V3CuN (Pm-3m)

V3CuN was built from Co3CuN (Pm-3m) by replacing Co by V.

The geometry is from r2SCAN (our DFT code, 500 eV cutoff) under symmetry constraints. Values from the hybrid HSE06 (our DFT code), PBEsol (VASP) and the machine-learned potential PET-OMat-S follow a separate relaxation.

Computing times, on virtual CPUs of a shared AMD EPYC server
Method | k-points | One run
r2SCAN (our DFT code) | 9×9×9 | 16 s on 1 CPU
r2SCAN (VASP) | 9×9×9 | not given
PBEsol (VASP) | 9×9×9 | not given
TASK (VASP) | 9×9×9 | not given
rSCAN (VASP) | 9×9×9 | not given
HSE06 (our DFT code) | 7×7×7 | 34 s on 2 CPUs
HSE06 (VASP) | 8×8×8 | not given
RPA@PBEsol (VASP) | n/a | not given
PET-OMat-S | n/a | under 1 s on 1 CPU
PBEsol+DMFT (w2dynamics) | 18×18×18 | not given
One run is the wall time to compute the 5-atom cell from scratch, at fixed geometry with those k-points, plus any analysis of its bands, orbitals and charges, which differs between methods. HSE06 (VASP) takes its exact exchange from every second k-point along each axis. The RPA's time for a cell covers about twenty starts of its program, on the primitive cell and several k-meshes, which count as one run. DMFT's k-points and times are for primitive cells, which can have fewer atoms, and one run covers its bands and all the iterations of its loop.

HSE06 tends to make a metal's bands too wide and its moments too large, so a GGA is often nearer to measurement. The density of states is a broadened average over interpolated bands, and can be 20% or more from the value at the Fermi level itself.

Formation energy (eV/atom): r2SCAN gives −0.520, HSE06 gives −0.488, PBEsol gives −0.548, PET-OMat-S gives −0.487
Volume per atom (Å³): r2SCAN gives 11.62, HSE06 gives 11.45, PBEsol gives 11.47, PET-OMat-S gives 11.84
Bulk modulus (GPa): r2SCAN gives 233, HSE06 gives 243, PBEsol gives 235, PET-OMat-S gives 211
Density of states at E_F (states/eV per atom): r2SCAN gives 0.95, HSE06 gives 0.60, PBEsol gives 1.02
Shear modulus (GPa): r2SCAN gives 79, PBEsol gives 94, PET-OMat-S gives 55
Debye temperature from elasticity (K): r2SCAN gives 510, PBEsol gives 556, PET-OMat-S gives 431
Highest phonon at Γ (cm⁻¹): HSE06 gives 787, PET-OMat-S gives 757

It has no band gap in r2SCAN, and the states at the Fermi level are mainly V d. It has none in HSE06 either. Dynamical mean-field theory (PBEsol+DMFT in w2dynamics; U = 9.4 eV and J = 0.98 eV on Cu d; U = 5.8 eV and J = 0.64 eV on V d; a static U of 6 eV on N p) describes the paramagnet at 600 K. Such results depend on U and J, and some true Mott insulators stay metals. The paramagnet is a Fermi liquid. It has a mass enhancement of 1.5 and no large unscreened d moment.

At 0 K, LDA in our DFT code finds no imaginary vibration at the zone centre, though PET-OMat-S finds a vibration that is very soft or unstable. The RPA's numerical error is about 5 meV per atom in a crystal with a clear gap and 15 in one without (40 in a magnetic metal), or at times three times that, so it doesn't resolve smaller differences. In RPA@PBEsol (VASP), at the r2SCAN geometry and so with some strain energy, this crystal's formation energy from the elements is −0.457 eV/atom.

{"space_group": "Pm-3m (No. 221)", "abc_angstrom": [3.873, 3.873, 3.873], "angles": [90, 90, 90], "sites": [["N", "1b", 0.5, 0.5, 0.5], ["V", "3c", 0, 0.5, 0.5], ["Cu", "1a", 0, 0, 0]]}